Relaxed structures: BaMgCu2

Films of BaMgCu2 with (11-20) faces were cut to different thicknesses. Each has the bulk's composition, and bare surfaces. Indices refer to the conventional cell of the ordered crystal (R-3m). The in-plane lattice was held at the bulk's, and all atoms relaxed.

BaMgCu2 (R-3m), relaxed in PBEsol:
{"group": "R-3m", "cell": {"a": 4.508, "c": 16.25}, "sites": [["Ba", "3a", 0, 0, 0], ["Cu", "6c", 0, 0, 0.1883], ["Mg", "3b", 0, 0, 0.5]]}

BaMgCu2 (R-3m), relaxed in r2SCAN+SOC:
{"group": "R-3m", "cell": {"a": 4.54, "c": 16.693}, "sites": [["Ba", "3a", 0, 0, 0], ["Cu", "6c", 0, 0, 0.187], ["Mg", "3b", 0, 0, 0.5]]}

The (11-20) surface of BaMgCu2 (R-3m), 4.5 Å film, relaxed in r2SCAN:
8
Lattice="7.6461 -0.0896 0 -2.1874 5.7507 0 0 0 15.2561" pbc="T T F"
Mg -1.094 2.875 6.233
Ba 2.729 2.831 6.522
Cu 4.909 0.559 6.78
Cu 0.55 5.102 6.78
Cu 5.466 2.182 8.476
Cu -0.008 3.48 8.476
Ba 0 0 8.734
Mg 3.823 -0.045 9.023

The (11-20) surface of BaMgCu2 (R-3m), 4.5 Å film, relaxed in PBEsol:
8
Lattice="7.5122 -0.0135 0 -2.0933 5.6335 0 0 0 15.2561" pbc="T T F"
Mg -1.047 2.817 6.23
Ba 2.709 2.81 6.586
Cu 4.85 0.578 6.774
Cu 0.569 5.042 6.774
Cu 5.371 2.219 8.482
Cu 0.048 3.401 8.482
Ba 0 0 8.67
Mg 3.756 -0.007 9.026

The (11-20) surface of BaMgCu2 (R-3m), 4.5 Å film, relaxed in r2SCAN+SOC:
8
Lattice="7.6444 -0.0885 0 -2.1861 5.7492 0 0 0 15.2561" pbc="T T F"
Mg -1.093 2.875 6.233
Ba 2.729 2.83 6.522
Cu 4.908 0.559 6.781
Cu 0.551 5.102 6.781
Cu 5.466 2.183 8.475
Cu -0.008 3.478 8.475
Ba 0 0 8.734
Mg 3.822 -0.044 9.023

The (11-20) surface of BaMgCu2 (R-3m), 6.8 Å film, relaxed in r2SCAN:
12
Lattice="7.6461 -0.0896 0 -2.1874 5.7507 0 0 0 17.5122" pbc="T T F"
Ba 2.729 2.831 6.3
Mg -1.094 2.875 6.485
Cu 4.932 0.642 6.652
Cu 0.527 5.02 6.652
Ba 0 0 8.756
Mg 3.823 -0.045 8.756
Cu 5.32 2.145 8.756
Cu 0.139 3.517 8.756
Cu 4.932 0.642 10.86
Cu 0.527 5.02 10.86
Mg -1.094 2.875 11.027
Ba 2.729 2.831 11.212

The (11-20) surface of BaMgCu2 (R-3m), 6.8 Å film, relaxed in PBEsol:
12
Lattice="7.5122 -0.0135 0 -2.0933 5.6335 0 0 0 17.5122" pbc="T T F"
Ba 2.709 2.81 6.376
Mg -1.047 2.817 6.481
Cu 4.877 0.649 6.649
Cu 0.542 4.971 6.649
Ba 0 0 8.756
Mg 3.756 -0.007 8.756
Cu 5.237 2.18 8.756
Cu 0.182 3.44 8.756
Cu 4.877 0.649 10.863
Cu 0.542 4.971 10.863
Mg -1.047 2.817 11.031
Ba 2.709 2.81 11.136

The (11-20) surface of BaMgCu2 (R-3m), 6.8 Å film, relaxed in r2SCAN+SOC:
12
Lattice="7.6444 -0.0885 0 -2.1861 5.7492 0 0 0 17.5122" pbc="T T F"
Ba 2.729 2.83 6.301
Mg -1.093 2.875 6.485
Cu 4.931 0.642 6.652
Cu 0.527 5.019 6.652
Ba 0 0 8.756
Mg 3.822 -0.044 8.756
Cu 5.319 2.145 8.756
Cu 0.139 3.516 8.756
Cu 4.931 0.642 10.86
Cu 0.527 5.019 10.86
Mg -1.093 2.875 11.028
Ba 2.729 2.83 11.211

The (11-20) surface of BaMgCu2 (R-3m), 9.0 Å film, relaxed in r2SCAN:
16
Lattice="7.6461 -0.0896 0 -2.1874 5.7507 0 0 0 19.7684" pbc="T T F"
Ba 2.729 2.831 6.298
Mg -1.094 2.875 6.37
Cu 4.872 0.627 6.713
Cu 0.587 5.034 6.713
Ba 0 0 8.626
Cu 5.341 2.143 8.619
Cu 0.118 3.518 8.619
Mg 3.823 -0.045 8.941
Mg -1.094 2.875 10.827
Cu 5.035 0.598 11.149
Ba 2.729 2.831 11.143
Cu 0.424 5.063 11.149
Cu 5.503 2.114 13.055
Cu -0.045 3.547 13.055
Mg 3.823 -0.045 13.399
Ba 0 0 13.47

The (11-20) surface of BaMgCu2 (R-3m), 9.0 Å film, relaxed in PBEsol:
16
Lattice="7.5122 -0.0135 0 -2.0933 5.6335 0 0 0 19.7684" pbc="T T F"
Mg -1.047 2.817 6.36
Ba 2.709 2.81 6.391
Cu 4.825 0.634 6.714
Cu 0.594 4.986 6.714
Ba 0 0 8.635
Cu 5.259 2.177 8.619
Cu 0.16 3.443 8.619
Mg 3.756 -0.007 8.941
Mg -1.047 2.817 10.827
Cu 4.963 0.62 11.149
Ba 2.709 2.81 11.133
Cu 0.456 5 11.149
Cu 5.397 2.162 13.054
Cu 0.022 3.458 13.054
Ba 0 0 13.378
Mg 3.756 -0.007 13.408

The (11-20) surface of BaMgCu2 (R-3m), 9.0 Å film, relaxed in r2SCAN+SOC:
16
Lattice="7.6444 -0.0885 0 -2.1861 5.7492 0 0 0 19.7684" pbc="T T F"
Ba 2.729 2.83 6.298
Mg -1.093 2.875 6.368
Cu 4.871 0.628 6.713
Cu 0.587 5.033 6.713
Ba 0 0 8.626
Cu 5.34 2.144 8.618
Cu 0.118 3.517 8.618
Mg 3.822 -0.044 8.941
Mg -1.093 2.875 10.827
Ba 2.729 2.83 11.143
Cu 5.034 0.598 11.15
Cu 0.425 5.063 11.15
Cu 5.502 2.114 13.055
Cu -0.044 3.547 13.055
Mg 3.822 -0.044 13.4
Ba 0 0 13.47
